Relaxed structures: SiGe

In SiGe, every Ge atom was replaced by C or Sn. Each began in the structure of SiGe, and the atoms and the lattice relaxed within its symmetry.

SiGe (Cm), relaxed in RPBE (SIESTA):
{"group": "Cm", "cell": {"a": 13.326, "b": 4.016, "c": 5.687, "beta": 115.22}, "sites": [["Ge", "2a", 0.0044, 0, 0.4994], ["Ge", "2a", 0.3299, 0.5, 0.5749], ["Ge", "2a", 0.3327, 0, 0.8427], ["Si", "2a", 0.004, 0.5, 0.249], ["Si", "2a", 0.1631, 0.5, 0.1583], ["Si", "2a", 0.1659, 0, 0.9257]]}

SiC (Cm), relaxed in RPBE (SIESTA):
{"group": "Cm", "cell": {"a": 10.994, "b": 2.85, "c": 4.56, "beta": 114.35}, "sites": [["C", "2a", 0.3461, 0, 0.8853], ["C", "2a", 0.3573, 0.5, 0.0899], ["C", "2a", 0.4724, 0.5, 0.4338], ["Si", "2a", 0.1649, 0, 0.52], ["Si", "2a", 0.1849, 0.5, 0.1232], ["Si", "2a", 0.4744, 0, 0.6979]]}

SiSn (Cm), relaxed in RPBE (SIESTA):
{"group": "Cm", "cell": {"a": 14.318, "b": 4.29, "c": 6.148, "beta": 115.0}, "sites": [["Si", "2a", 0.0127, 0.5, 0.2458], ["Si", "2a", 0.1556, 0.5, 0.1414], ["Si", "2a", 0.1634, 0, 0.9435], ["Sn", "2a", 0.0135, 0, 0.4999], ["Sn", "2a", 0.3228, 0.5, 0.5545], ["Sn", "2a", 0.332, 0, 0.8648]]}
